Relaxed structures: Sn3GeSi2N8

One point defect at a time was put into Sn3GeSi2N8: N vacancy (next to 1 Ge, 1 Si and 2 Sn); Sn vacancy (6-fold site). The perfect cell has 28 atoms. Its lattice was held, and the atoms relaxed.

A neutral N vacancy (next to 1 Ge, 1 Si and 2 Sn) in Sn3GeSi2N8 (Imm2), 28-atom cell, spin-polarized, relaxed in PBEsol (VASP):
27
Lattice="0 5.9744 0 0 0 6.0701 8.4962 0 0" pbc="T T T"
Ge 0.047 0.117 0
N 5.169 1.427 0
Si 3.41 1.604 0
Sn 6.377 3.035 0
N 1.229 4.52 0
Si 3.129 4.594 0
N 5.017 4.553 0
N 3.155 0.091 1.242
N 3.212 2.977 1.318
Sn 1.058 2.936 1.462
Sn 5.317 5.947 1.531
N 7.424 5.916 1.75
N 7.436 2.966 1.773
N 0.804 1.531 3.035
N 5.468 1.472 3.035
Si 7.423 1.458 3.035
Ge 4.316 2.961 3.035
N 0.859 4.336 3.035
N 5.449 4.448 3.035
Si 7.47 4.453 3.035
Sn 2.078 5.944 3.035
N 7.436 2.966 4.297
N 7.424 5.916 4.32
Sn 5.317 5.947 4.539
Sn 1.058 2.936 4.608
N 3.155 0.091 4.828
N 3.212 2.977 4.752

A neutral Sn vacancy (6-fold site) in Sn3GeSi2N8 (Imm2), 28-atom cell, spin-polarized, relaxed in PBEsol (VASP):
27
Lattice="0 5.9744 0 0 0 6.0701 8.4962 0 0" pbc="T T T"
N 5.052 1.431 0
N 1.285 1.461 0.026
Sn 6.361 2.987 0.012
N 1.285 4.513 0.026
N 5.052 4.543 0
N 3.171 0 1.281
N 3.212 2.987 1.343
Sn 5.308 0 1.523
Sn 1.066 2.987 1.492
N 7.48 0 1.668
N 7.437 2.987 1.774
N 5.497 1.493 3.037
N 0.772 1.558 3.015
Ge 4.297 2.987 3.043
N 0.772 4.417 3.015
N 5.497 4.481 3.037
Sn 2.053 0 3.067
Si 7.474 1.555 3.094
Si 7.474 4.419 3.094
N 7.372 2.987 4.275
N 7.464 0 4.385
Sn 5.324 0 4.554
N 3.199 0 4.788
N 3.318 2.987 4.765
Ge 0.112 0 6.045
Si 3.147 1.506 5.999
Si 3.147 4.468 5.999
